Relaxed structures: WMo2Ru3

Films of WMo2Ru3 with (11-20) faces were cut to different thicknesses. Each has the bulk's composition, and bare surfaces. The in-plane lattice was held at the bulk's, and all atoms relaxed.

WMo2Ru3 (P-6m2), relaxed in r2SCAN+SOC:
{"group": "P-6m2", "cell": {"a": 2.758, "c": 13.295}, "sites": [["Mo", "2i", "2/3", "1/3", 0.3336], ["Ru", "1d", "1/3", "2/3", 0.5], ["Ru", "2h", "1/3", "2/3", 0.1679], ["W", "1e", "2/3", "1/3", 0]]}

The (11-20) surface of WMo2Ru3 (P-6m2), 4.1 Å film, relaxed in r2SCAN:
18
Lattice="13.2969 0 0 0 4.7757 0 0 0 15.7449" pbc="T T F"
Ru 2.195 0.732 6.604
Ru 6.648 0.71 6.619
Ru 11.102 0.732 6.604
W 0 4.089 6.63
Mo 4.426 4.072 6.646
Mo 8.871 4.072 6.646
W 0 1.538 7.872
Mo 4.43 1.489 7.872
Mo 8.867 1.489 7.872
Ru 2.188 3.224 7.872
Ru 6.648 3.201 7.872
Ru 11.109 3.224 7.872
Ru 2.195 0.732 9.141
Ru 6.648 0.71 9.126
Ru 11.102 0.732 9.141
W 0 4.089 9.115
Mo 4.426 4.072 9.099
Mo 8.871 4.072 9.099

The (11-20) surface of WMo2Ru3 (P-6m2), 4.1 Å film, relaxed in PBEsol:
18
Lattice="13.2238 0 0 0 4.7543 0 0 0 15.7449" pbc="T T F"
Ru 2.187 0.73 6.608
Ru 6.612 0.717 6.623
Ru 11.037 0.73 6.608
Mo 4.405 4.049 6.645
Mo 8.819 4.049 6.645
W 0 4.061 6.626
W 0 1.534 7.872
Mo 4.405 1.495 7.872
Mo 8.819 1.495 7.872
Ru 2.184 3.204 7.872
Ru 6.612 3.188 7.872
Ru 11.04 3.204 7.872
Ru 2.187 0.73 9.137
Ru 6.612 0.717 9.122
Ru 11.037 0.73 9.137
Mo 4.405 4.049 9.1
Mo 8.819 4.049 9.1
W 0 4.061 9.119

The (11-20) surface of WMo2Ru3 (P-6m2), 5.5 Å film, relaxed in r2SCAN:
24
Lattice="13.2969 0 0 0 4.7757 0 0 0 17.1174" pbc="T T F"
Ru 2.198 0.717 6.7
Ru 6.648 0.718 6.727
Ru 11.099 0.717 6.7
W 0 4.064 6.663
Mo 4.433 4.06 6.694
Mo 8.864 4.06 6.694
W 0 1.601 7.83
Mo 4.431 1.603 7.828
Mo 8.866 1.603 7.828
Ru 2.201 3.17 7.786
Ru 6.648 3.17 7.783
Ru 11.096 3.17 7.786
Ru 2.201 0.782 9.332
Ru 6.648 0.782 9.334
Ru 11.096 0.782 9.332
W 0 3.989 9.288
Mo 4.431 3.991 9.289
Mo 8.866 3.991 9.289
Mo 4.433 1.672 10.424
Mo 8.864 1.672 10.424
Ru 2.198 3.105 10.417
Ru 6.648 3.106 10.39
Ru 11.099 3.105 10.417
W 0 1.676 10.455

The (11-20) surface of WMo2Ru3 (P-6m2), 5.5 Å film, relaxed in PBEsol:
24
Lattice="13.2238 0 0 0 4.7543 0 0 0 17.1174" pbc="T T F"
Ru 2.19 0.714 6.69
Ru 6.612 0.718 6.718
Ru 11.034 0.714 6.69
W 0 4.041 6.66
Mo 4.409 4.032 6.694
Mo 8.815 4.032 6.694
W 0 1.595 7.83
Mo 4.407 1.596 7.829
Mo 8.817 1.596 7.829
Ru 2.194 3.163 7.81
Ru 6.612 3.163 7.806
Ru 11.03 3.163 7.81
Ru 2.194 0.785 9.307
Ru 6.612 0.786 9.311
Ru 11.03 0.785 9.307
W 0 3.972 9.287
Mo 4.407 3.973 9.288
Mo 8.817 3.973 9.288
Mo 4.409 1.655 10.423
Mo 8.815 1.655 10.423
Ru 2.19 3.092 10.427
Ru 6.612 3.095 10.4
Ru 11.034 3.092 10.427
W 0 1.664 10.457

The (11-20) surface of WMo2Ru3 (P-6m2), 6.9 Å film, relaxed in r2SCAN:
30
Lattice="13.2969 0 0 0 4.7757 0 0 0 18.4898" pbc="T T F"
Ru 2.19 0.713 6.604
Ru 6.648 0.709 6.628
Ru 11.107 0.713 6.604
W 0 4.041 6.614
Mo 4.432 4.073 6.596
Mo 8.865 4.073 6.596
Mo 4.431 1.528 7.813
Mo 8.866 1.528 7.813
W 0 1.566 7.827
Ru 2.227 3.211 7.848
Ru 11.07 3.211 7.848
Ru 6.648 3.209 7.859
Ru 2.23 0.841 9.245
Ru 6.648 0.846 9.245
Ru 11.067 0.841 9.245
W 0 3.992 9.245
Mo 4.444 3.984 9.245
Mo 8.853 3.984 9.245
Ru 2.227 3.211 10.642
Ru 6.648 3.209 10.631
Ru 11.07 3.211 10.642
Mo 4.431 1.528 10.677
Mo 8.866 1.528 10.677
W 0 1.566 10.662
Ru 2.19 0.713 11.886
Ru 6.648 0.709 11.862
Ru 11.107 0.713 11.886
W 0 4.041 11.876
Mo 4.432 4.073 11.894
Mo 8.865 4.073 11.894

The (11-20) surface of WMo2Ru3 (P-6m2), 6.9 Å film, relaxed in PBEsol:
30
Lattice="13.2238 0 0 0 4.7543 0 0 0 18.4898" pbc="T T F"
Ru 2.188 0.708 6.616
Ru 6.612 0.708 6.637
Ru 11.036 0.708 6.616
W 0 4.02 6.61
Mo 4.413 4.051 6.602
Mo 8.811 4.051 6.602
Mo 4.407 1.53 7.822
Mo 8.817 1.53 7.822
W 0 1.555 7.827
Ru 2.215 3.194 7.86
Ru 6.612 3.192 7.87
Ru 11.009 3.194 7.86
Ru 2.217 0.836 9.245
Ru 6.612 0.844 9.245
Ru 11.007 0.836 9.245
W 0 3.973 9.245
Mo 4.418 3.972 9.245
Mo 8.806 3.972 9.245
Ru 2.215 3.194 10.63
Ru 6.612 3.192 10.62
Ru 11.009 3.194 10.63
Mo 4.407 1.53 10.668
Mo 8.817 1.53 10.668
W 0 1.555 10.662
Ru 2.188 0.708 11.874
Ru 6.612 0.708 11.852
Ru 11.036 0.708 11.874
W 0 4.02 11.88
Mo 4.413 4.051 11.888
Mo 8.811 4.051 11.888

The (11-20) surface of WMo2Ru3 (P-6m2), 8.2 Å film, relaxed in r2SCAN:
36
Lattice="13.2969 0 0 0 4.7757 0 0 0 19.8623" pbc="T T F"
Ru 2.198 0.715 6.612
Ru 6.648 0.711 6.634
Ru 11.099 0.715 6.612
W 0 4.065 6.632
Mo 4.435 4.078 6.625
Mo 8.862 4.078 6.625
Mo 4.431 1.533 7.798
Mo 8.866 1.533 7.798
W 0 1.561 7.814
Ru 2.219 3.217 7.828
Ru 6.648 3.209 7.834
Ru 11.078 3.217 7.828
Ru 2.228 0.801 9.233
Ru 6.648 0.802 9.238
Ru 11.069 0.801 9.233
W 0 3.99 9.247
Mo 4.44 3.977 9.238
Mo 8.856 3.977 9.238
W 0 1.602 10.616
Mo 4.44 1.589 10.624
Mo 8.856 1.589 10.624
Ru 2.228 3.189 10.63
Ru 6.648 3.19 10.624
Ru 11.069 3.189 10.63
Ru 2.219 0.829 12.035
Ru 6.648 0.822 12.028
Ru 11.078 0.829 12.035
W 0 3.949 12.049
Mo 4.431 3.921 12.065
Mo 8.866 3.921 12.065
W 0 1.677 13.23
Mo 4.435 1.69 13.237
Mo 8.862 1.69 13.237
Ru 6.648 3.099 13.228
Ru 2.198 3.103 13.25
Ru 11.099 3.103 13.25

The (11-20) surface of WMo2Ru3 (P-6m2), 8.2 Å film, relaxed in PBEsol:
36
Lattice="13.2238 0 0 0 4.7543 0 0 0 19.8623" pbc="T T F"
Ru 2.195 0.712 6.626
Ru 6.612 0.71 6.647
Ru 11.029 0.712 6.626
W 0 4.038 6.634
Mo 4.414 4.052 6.634
Mo 8.81 4.052 6.634
Mo 4.408 1.533 7.81
Mo 8.816 1.533 7.81
W 0 1.554 7.817
Ru 2.21 3.2 7.843
Ru 11.014 3.2 7.843
Ru 6.612 3.194 7.853
Ru 2.217 0.796 9.238
Ru 6.612 0.797 9.244
Ru 11.007 0.796 9.238
W 0 3.975 9.246
Mo 4.415 3.968 9.238
Mo 8.809 3.968 9.238
W 0 1.598 10.616
Mo 4.415 1.591 10.624
Mo 8.809 1.591 10.624
Ru 2.217 3.173 10.624
Ru 6.612 3.174 10.619
Ru 11.007 3.173 10.624
Ru 2.21 0.823 12.02
Ru 6.612 0.816 12.01
Ru 11.014 0.823 12.02
W 0 3.931 12.045
Mo 4.408 3.91 12.052
Mo 8.816 3.91 12.052
W 0 1.661 13.229
Mo 4.414 1.675 13.228
Mo 8.81 1.675 13.228
Ru 2.195 3.089 13.236
Ru 6.612 3.087 13.215
Ru 11.029 3.089 13.236

The (11-20) surface of WMo2Ru3 (P-6m2), 8.2 Å film, relaxed in r2SCAN+SOC:
36
Lattice="13.2944 0 0 0 4.7773 0 0 0 19.8623" pbc="T T F"
Ru 2.195 0.715 6.611
Ru 6.647 0.712 6.634
Ru 11.099 0.715 6.611
W 0 4.062 6.63
Mo 4.434 4.08 6.624
Mo 8.86 4.08 6.624
Mo 4.43 1.534 7.797
Mo 8.865 1.534 7.797
W 0 1.563 7.815
Ru 2.22 3.216 7.828
Ru 6.647 3.211 7.834
Ru 11.074 3.216 7.828
Ru 2.231 0.801 9.233
Ru 6.647 0.803 9.238
Ru 11.064 0.801 9.233
W 0 3.993 9.247
Mo 4.44 3.979 9.238
Mo 8.855 3.979 9.238
W 0 1.604 10.615
Mo 4.44 1.591 10.624
Mo 8.855 1.591 10.624
Ru 2.231 3.19 10.629
Ru 6.647 3.192 10.624
Ru 11.064 3.19 10.629
Ru 2.22 0.828 12.034
Ru 6.647 0.822 12.028
Ru 11.074 0.828 12.034
W 0 3.952 12.047
Mo 4.43 3.923 12.065
Mo 8.865 3.923 12.065
W 0 1.673 13.232
Mo 4.434 1.691 13.239
Mo 8.86 1.691 13.239
Ru 6.647 3.1 13.229
Ru 2.195 3.103 13.251
Ru 11.099 3.103 13.251
